Relaxed structures: NaLuO2

Films of NaLuO2 with (10-10) faces were cut to different thicknesses. Each has the bulk's composition, and bare surfaces. Indices refer to the conventional cell of the ordered crystal (R-3m). The in-plane lattice was held at the bulk's, and all atoms relaxed.

NaLuO2 (R-3m), relaxed in r2SCAN:
{"group": "R-3m", "cell": {"a": 3.317, "c": 16.442}, "sites": [["Lu", "3b", 0, 0, 0.5], ["Na", "3a", 0, 0, 0], ["O", "6c", 0, 0, 0.2371]]}

NaLuO2 (R-3m), relaxed in r2SCAN+rVV10:
{"group": "R-3m", "cell": {"a": 3.306, "c": 16.33}, "sites": [["Lu", "3b", 0, 0, 0.5], ["Na", "3a", 0, 0, 0], ["O", "6c", 0, 0, 0.2375]]}

The (10-10) surface of NaLuO2 (R-3m), 3.8 Å film, relaxed in r2SCAN:
16
Lattice="16.4419 0 0 0 3.3168 0 0 0 15.8632" pbc="T T F"
Na 15.392 1.658 5.972
Na 10.911 1.658 6.196
O 13.273 1.658 6.388
O 3.155 0 6.884
O 9.379 0 6.909
O 15.87 0 7.469
Lu 4.122 1.658 7.693
Lu 13.485 0 7.794
Lu 8.438 1.658 8.069
Lu 1.358 0 8.17
O 6.053 1.658 8.395
O 2.326 1.658 8.979
O 12.544 1.658 8.955
O 8.65 0 9.476
Na 11.012 0 9.667
Na 6.531 0 9.891

The (10-10) surface of NaLuO2 (R-3m), 3.8 Å film, relaxed in PBEsol:
16
Lattice="16.474 0 0 0 3.3061 0 0 0 15.8632" pbc="T T F"
Na 15.454 1.653 5.975
Na 10.951 1.653 6.258
O 13.337 1.653 6.388
O 3.146 0 6.881
O 9.395 0 6.94
O 15.918 0 7.488
Lu 4.117 1.653 7.688
Lu 13.543 0 7.791
Lu 8.422 1.653 8.072
Lu 1.374 0 8.176
O 6.048 1.653 8.375
O 12.571 1.653 8.923
O 2.345 1.653 8.982
O 8.629 0 9.475
Na 11.014 0 9.605
Na 6.511 0 9.888

The (10-10) surface of NaLuO2 (R-3m), 3.8 Å film, relaxed in r2SCAN+rVV10:
16
Lattice="16.3297 0 0 0 3.3062 0 0 0 15.8632" pbc="T T F"
Na 15.28 1.653 5.96
Na 10.827 1.653 6.175
O 13.166 1.653 6.383
O 3.126 0 6.88
O 9.311 0 6.903
O 15.749 0 7.464
Lu 4.099 1.653 7.69
Lu 13.386 0 7.792
Lu 8.387 1.653 8.071
Lu 1.344 0 8.173
O 6.024 1.653 8.399
O 2.317 1.653 8.983
O 12.461 1.653 8.96
O 8.607 0 9.481
Na 10.946 0 9.688
Na 6.493 0 9.903

The (10-10) surface of NaLuO2 (R-3m), 4.8 Å film, relaxed in r2SCAN:
20
Lattice="16.4419 0 0 0 3.3168 0 0 0 16.8175" pbc="T T F"
Na 9.9 1.658 5.885
Na 6.376 0 6.256
O 7.782 1.658 6.307
Lu 2.388 1.658 6.457
O 11.988 1.658 6.695
O 1.403 0 7.204
O 4.189 1.658 7.22
Lu 11.776 0 7.921
O 9.72 0 8.081
Na 0 1.658 8.409
Lu 8.221 1.658 8.409
O 6.722 0 8.736
Lu 4.666 0 8.897
O 15.039 0 9.613
O 12.253 1.658 9.597
O 4.454 1.658 10.122
Lu 14.054 1.658 10.361
O 8.66 1.658 10.51
Na 10.065 0 10.561
Na 6.542 1.658 10.933

The (10-10) surface of NaLuO2 (R-3m), 4.8 Å film, relaxed in PBEsol:
20
Lattice="16.474 0 0 0 3.3061 0 0 0 16.8175" pbc="T T F"
Na 9.919 1.653 5.869
Na 6.398 0 6.248
O 7.809 1.653 6.308
Lu 2.409 1.653 6.475
O 11.99 1.653 6.693
O 1.419 0 7.214
O 4.21 1.653 7.237
Lu 11.781 0 7.921
O 9.73 0 8.092
Na 0 1.653 8.409
Lu 8.237 1.653 8.409
O 6.744 0 8.726
Lu 4.693 0 8.897
O 15.055 0 9.603
O 12.264 1.653 9.581
O 4.484 1.653 10.124
Lu 14.065 1.653 10.342
O 8.665 1.653 10.509
Na 10.076 0 10.569
Na 6.555 1.653 10.948

The (10-10) surface of NaLuO2 (R-3m), 4.8 Å film, relaxed in r2SCAN+rVV10:
20
Lattice="16.3297 0 0 0 3.3062 0 0 0 16.8175" pbc="T T F"
Na 9.867 1.653 5.92
Na 6.328 0 6.242
O 7.74 1.653 6.309
Lu 2.367 1.653 6.43
O 11.956 1.653 6.742
O 1.401 0 7.207
O 4.18 1.653 7.167
Lu 11.721 0 7.966
O 9.663 0 8.083
Na 0 1.653 8.409
Lu 8.165 1.653 8.409
O 6.667 0 8.734
Lu 4.609 0 8.852
O 14.929 0 9.611
O 12.149 1.653 9.651
O 4.374 1.653 10.075
Lu 13.962 1.653 10.387
O 8.59 1.653 10.508
Na 10.002 0 10.575
Na 6.463 1.653 10.898

The (10-10) surface of NaLuO2 (R-3m), 5.7 Å film, relaxed in r2SCAN:
24
Lattice="16.4419 0 0 0 3.3168 0 0 0 17.7719" pbc="T T F"
Lu 2.628 1.658 3.71
O 1.478 0 3.969
O 3.759 1.658 5.293
Na 16.391 1.658 5.41
O 14.506 1.658 6.431
Lu 2.963 0 6.712
O 1.563 1.658 7.064
Lu 13.693 0 7.481
Na 6.38 0 8.141
Na 0.367 0 8.249
O 4.135 0 8.314
O 12.543 1.658 8.509
O 14.86 0 9.262
O 6.826 1.658 9.458
Na 10.594 1.658 9.523
Na 4.582 1.658 9.631
Lu 13.71 1.658 10.291
O 9.399 0 10.708
Lu 7.998 1.658 11.06
O 12.897 0 11.341
Na 11.012 0 12.362
O 7.202 0 12.479
O 9.484 1.658 13.802
Lu 8.334 0 14.062

The (10-10) surface of NaLuO2 (R-3m), 5.7 Å film, relaxed in PBEsol:
24
Lattice="16.474 0 0 0 3.3061 0 0 0 17.7719" pbc="T T F"
Lu 2.647 1.653 3.733
O 1.495 0 3.991
O 3.769 1.653 5.323
Na 16.435 1.653 5.429
O 14.551 1.653 6.448
Lu 2.967 0 6.725
O 1.574 1.653 7.086
Lu 13.732 0 7.489
Na 6.386 0 8.127
Na 0.363 0 8.264
O 4.14 0 8.325
O 12.575 1.653 8.503
O 14.882 0 9.269
O 6.842 1.653 9.447
Na 10.619 1.653 9.507
Na 4.597 1.653 9.645
Lu 13.725 1.653 10.283
O 9.409 0 10.686
Lu 8.016 1.653 11.047
O 12.906 0 11.324
Na 11.022 0 12.343
O 7.214 0 12.449
O 9.488 1.653 13.781
Lu 8.335 0 14.039

The (10-10) surface of NaLuO2 (R-3m), 5.7 Å film, relaxed in r2SCAN+rVV10:
24
Lattice="16.3297 0 0 0 3.3062 0 0 0 17.7719" pbc="T T F"
Lu 2.621 1.653 3.714
O 1.469 0 3.985
O 3.763 1.653 5.29
Na 16.279 1.653 5.396
O 14.409 1.653 6.433
Lu 2.955 0 6.699
O 1.555 1.653 7.042
Lu 13.594 0 7.484
Na 6.345 0 8.135
Na 0.368 0 8.226
O 4.107 0 8.314
O 12.45 1.653 8.513
O 14.766 0 9.259
O 6.779 1.653 9.458
Na 10.518 1.653 9.546
Na 4.541 1.653 9.637
Lu 13.622 1.653 10.288
O 9.332 0 10.73
Lu 7.932 1.653 11.073
O 12.807 0 11.339
Na 10.937 0 12.376
O 7.124 0 12.482
O 9.418 1.653 13.787
Lu 8.265 0 14.058
